Relaxed structures: Cu7In

One point defect at a time was put into Cu7In: Cu vacancy (next to 12 Cu); In vacancy. The perfect cell has 32 atoms. Its lattice was held, and the atoms relaxed.

Cu7In (Fm-3m), relaxed in vdW-DF2 (VASP):
{"group": "Fm-3m", "cell": {"a": 7.769}, "sites": [["Cu", "4a", 0, 0, 0], ["Cu", "24d", 0, 0.25, 0.25], ["In", "4b", 0, 0, 0.5]]}

Cu7In (Fm-3m), relaxed in r2SCAN+D3(BJ)-ATM (our DFT code):
{"group": "Fm-3m", "cell": {"a": 7.376}, "sites": [["Cu", "4a", 0, 0, 0], ["Cu", "24d", 0, 0.25, 0.25], ["In", "4b", 0, 0, 0.5]]}

A neutral Cu vacancy (next to 12 Cu) in Cu7In (Fm-3m), 32-atom cell, relaxed in r2SCAN (our DFT code):
{"group": "Pm-3m", "cell": {"a": 7.405}, "sites": [["Cu", "3c", 0, 0.5, 0.5], ["Cu", "12i", 0, 0.2498, 0.2498], ["Cu", "12j", 0.25, 0.25, 0.5], ["In", "1b", 0.5, 0.5, 0.5], ["In", "3d", 0, 0, 0.5]]}

A neutral Cu vacancy (next to 12 Cu) in Cu7In (Fm-3m), 32-atom cell, relaxed in PBEsol (our DFT code):
{"group": "Pm-3m", "cell": {"a": 7.371}, "sites": [["Cu", "3c", 0, 0.5, 0.5], ["Cu", "12i", 0, 0.2493, 0.2493], ["Cu", "12j", 0.2499, 0.2499, 0.5], ["In", "1b", 0.5, 0.5, 0.5], ["In", "3d", 0, 0, 0.5]]}

A neutral Cu vacancy (next to 12 Cu) in Cu7In (Fm-3m), 32-atom cell, relaxed in vdW-DF2 (VASP):
{"group": "Pm-3m", "cell": {"a": 7.769}, "sites": [["Cu", "3c", 0, 0.5, 0.5], ["Cu", "12i", 0, 0.2495, 0.2495], ["Cu", "12j", 0.2501, 0.2501, 0.5], ["In", "1b", 0.5, 0.5, 0.5], ["In", "3d", 0, 0, 0.5]]}

A neutral Cu vacancy (next to 12 Cu) in Cu7In (Fm-3m), 32-atom cell, relaxed in r2SCAN+D3(BJ)-ATM (our DFT code):
{"group": "Pm-3m", "cell": {"a": 7.376}, "sites": [["Cu", "3c", 0, 0.5, 0.5], ["Cu", "12i", 0, 0.2493, 0.2493], ["Cu", "12j", 0.25, 0.25, 0.5], ["In", "1b", 0.5, 0.5, 0.5], ["In", "3d", 0, 0, 0.5]]}

A neutral In vacancy in Cu7In (Fm-3m), 32-atom cell, relaxed in r2SCAN (our DFT code):
{"group": "Pm-3m", "cell": {"a": 7.405}, "sites": [["Cu", "1a", 0, 0, 0], ["Cu", "3c", 0, 0.5, 0.5], ["Cu", "12i", 0, 0.2523, 0.2523], ["Cu", "12j", 0.2599, 0.2599, 0.5], ["In", "3d", 0, 0, 0.5]]}

A neutral In vacancy in Cu7In (Fm-3m), 32-atom cell, relaxed in PBEsol (our DFT code):
{"group": "Pm-3m", "cell": {"a": 7.371}, "sites": [["Cu", "1a", 0, 0, 0], ["Cu", "3c", 0, 0.5, 0.5], ["Cu", "12i", 0, 0.2522, 0.2522], ["Cu", "12j", 0.2598, 0.2598, 0.5], ["In", "3d", 0, 0, 0.5]]}

A neutral In vacancy in Cu7In (Fm-3m), 32-atom cell, relaxed in vdW-DF2 (VASP):
{"group": "Pm-3m", "cell": {"a": 7.769}, "sites": [["Cu", "1a", 0, 0, 0], ["Cu", "3c", 0, 0.5, 0.5], ["Cu", "12i", 0, 0.2521, 0.2521], ["Cu", "12j", 0.2615, 0.2615, 0.5], ["In", "3d", 0, 0, 0.5]]}

A neutral In vacancy in Cu7In (Fm-3m), 32-atom cell, relaxed in r2SCAN+D3(BJ)-ATM (our DFT code):
{"group": "Pm-3m", "cell": {"a": 7.376}, "sites": [["Cu", "1a", 0, 0, 0], ["Cu", "3c", 0, 0.5, 0.5], ["Cu", "12i", 0, 0.2523, 0.2523], ["Cu", "12j", 0.2601, 0.2601, 0.5], ["In", "3d", 0, 0, 0.5]]}
